AuAlCl2Br2 (Cm)

This crystal was modelled from CuGaCl2Br2 (Cm; itself made from CdCl2 by substitution) by replacing Ga by Al, then replacing Cu by Au.

How was it computed?
Quantum ESPRESSO relaxed the cell in PBE+D3(BJ), with GBRV 1.5 ultrasoft PBE pseudopotentials, cutoffs of 50 Ry for the orbitals and 400 Ry for the density, and Gaussian smearing of 0.02 eV. That geometry also served for the hybrid HSE06 (VASP).

Computing times, on virtual CPUs of a shared server
Method | k-points | One run
PBE+D3(BJ) (Quantum ESPRESSO) | 7×7×4 | 1.8 min on 6 CPUs
r2SCAN (VASP) | 7×7×4 | not given
HSE06 (VASP) | 4×4×2 | not given
One run is the wall time to compute the 6-atom cell from scratch, at fixed geometry with those k-points, plus any analysis of its bands, orbitals and charges, which differs between methods.

An atom moved by 0.8 Å as the cell relaxed, so its bonds may not be those that it was built with. A machine-learned potential finds that this structure, once disturbed, distorts and gains at least 33 meV per atom. The formation energy's elemental references include the Br2 molecule.

Where are the atoms?
data_AuAlCl2Br2
_symmetry_space_group_name_H-M 'Cm'
_symmetry_Int_Tables_number 8
_cell_length_a 12.497
_cell_length_b 3.626
_cell_length_c 7.222
_cell_angle_alpha 90
_cell_angle_beta 107.91
_cell_angle_gamma 90
loop_
_atom_site_label
_atom_site_fract_x
_atom_site_fract_y
_atom_site_fract_z
Cl1 0.6389 0 0.826
Cl2 0.1267 0 0.423
Au1 0.9139 0 0.9411
Al1 0.5371 0 0.5248
Br1 0.897 0 0.5908
Br2 0.3865 0 0.1944

What does the calculation predict?
Property | Method and value
Band gap (eV) | PBE+D3(BJ) gives 1.32, HSE06 gives 2.54
Formation energy (eV/atom) | PBE+D3(BJ) gives −0.917
Volume per atom (Å³) | PBE+D3(BJ) gives 25.95

In PBE+D3(BJ) the gap is direct; the valence edge is mainly Br p and Au d.

What is known of its stability?
At 0 K, the machine-learned potential PET-OMAD-S+D3(BJ) finds it unstable, with imaginary vibration at the zone centre (down to 50i cm⁻¹).